Relaxed structures: LaLuIn2O6

In LaLuIn2O6, every In atom was replaced by Sc or Fe. Each began in the structure of LaLuIn2O6, and the atoms and the lattice relaxed within its symmetry.

LaLuSc2O6 (R32), unstable to distortion according to a learned potential, relaxed in PBEsol:
{"group": "R32", "cell": {"a": 5.647, "c": 13.633}, "sites": [["La", "3a", 0, 0, 0], ["Lu", "3b", 0, 0, 0.5], ["O", "9d", 0, 0.4093, 0], ["O", "9e", 0, 0.62, 0.5], ["Sc", "6c", 0, 0, 0.2492]]}

LaLuSc2O6 (R32), held on the lattice of LaLuIn2O6, relaxed in PBEsol:
{"group": "R32", "cell": {"a": 5.793, "c": 13.86}, "sites": [["La", "3a", 0, 0, 0], ["Lu", "3b", 0, 0, 0.5], ["O", "9d", 0, 0.4049, 0], ["O", "9e", 0, 0.6235, 0.5], ["Sc", "6c", 0, 0, 0.2499]]}
